Relaxed structures: InSiTe3

The amount of Rh in InSiTe3 was varied, by putting it in place of one Te atom in cells of 30 and 10 atoms. In each cell the atoms and the lattice relaxed.

Rh substituting for Te in InSiTe3 (P-31m), 5.56% Rh, relaxed in r2SCAN+D3(BJ):
30
Lattice="7.2157 0 -7.1797 -3.2444 -6.2232 -6.7958 -3.2444 6.2232 -6.7958" pbc="T T T"
Si 0.882 0 -19.29
Te 1.845 -1.979 -16.194
Te 1.845 1.979 -16.194
Te -1.804 0 -16.04
Si 0.528 0 -15.326
Si 0.455 0 -13.015
In -3.514 -1.66 -12.586
In -3.514 1.66 -12.586
Te 2.696 -4.064 -12.199
Te -0.688 -2.086 -12.2
Te 2.826 0 -12.24
Te -0.688 2.086 -12.2
Te 2.696 4.064 -12.199
Rh -4.483 0 -10.79
Te 1.487 -2.131 -9.028
Te 5.077 0 -8.986
Te 1.487 2.131 -9.028
Te -2.148 0 -8.915
Te -1.654 -4.23 -8.371
Si 0.34 0 -8.401
Te -1.654 4.23 -8.371
In 3.635 -1.862 -7.153
In 3.635 1.862 -7.153
In -3.257 -2.089 -6.939
In -3.257 2.089 -6.939
Si 0.218 0 -6.078
Te 2.534 0 -5.17
Te -1.019 -1.887 -4.972
Te -1.019 1.887 -4.972
Si 0.2 0 -0.857

Rh substituting for Te in InSiTe3 (P-31m), 5.56% Rh, relaxed in rVV10:
30
Lattice="7.354 0 -7.1435 -3.3287 -6.3433 -6.7838 -3.3287 6.3433 -6.7838" pbc="T T T"
Si 0.857 0 -19.262
Te 1.819 -1.983 -16.166
Te 1.819 1.983 -16.166
Te -1.939 0 -15.843
Si 0.472 0 -15.212
Si 0.472 0 -12.879
In -3.557 -1.677 -12.644
In -3.557 1.677 -12.644
Te 2.72 -4.171 -12.11
Te -0.69 -2.145 -12.086
Te 2.884 0 -12.098
Te -0.69 2.145 -12.086
Te 2.72 4.171 -12.11
Rh -4.585 0 -10.81
Te 1.452 -2.186 -9.029
Te 5.172 0 -9.031
Te 1.452 2.186 -9.029
Te -2.229 0 -8.933
Te -1.746 -4.302 -8.46
Te -1.746 4.302 -8.46
Si 0.302 0 -8.386
In 3.712 -1.907 -7.16
In 3.712 1.907 -7.16
In -3.343 -2.139 -6.905
In -3.343 2.139 -6.905
Si 0.218 0 -6.032
Te 2.582 0 -5.122
Te -1.023 -1.947 -4.934
Te -1.023 1.947 -4.934
Si 0.201 0 -0.924

Rh substituting for Te in InSiTe3 (P-31m), 16.7% Rh, relaxed in r2SCAN+D3(BJ):
10
Lattice="-0.0938 0 -5.734 -6.6688 0 -0.094 -3.3344 6.8861 -0.047" pbc="T T T"
In -3.813 1.695 -5.276
In -7.147 5.191 -5.323
Si -6.502 0 -4.913
Te -4.504 4.639 -4.459
Te -1.169 2.247 -4.412
Rh -4.781 0 -3.411
Te -5.288 2.256 -1.95
Te -8.623 4.63 -1.997
Te -2.32 0 -1.823
Si -6.433 0 -1.544

Rh substituting for Te in InSiTe3 (P-31m), 16.7% Rh, relaxed in rVV10:
10
Lattice="-0.1146 0 -5.8481 -6.8436 0 -0.1172 -3.4218 6.9936 -0.0586" pbc="T T T"
In -7.343 5.261 -5.453
In -3.922 1.733 -5.394
Si -6.687 0 -5.039
Te -1.214 2.281 -4.478
Te -4.636 4.713 -4.536
Rh -4.939 0 -3.51
Te -8.859 4.696 -2.071
Te -5.438 2.298 -2.012
Te -2.37 0 -1.887
Si -6.606 0 -1.587
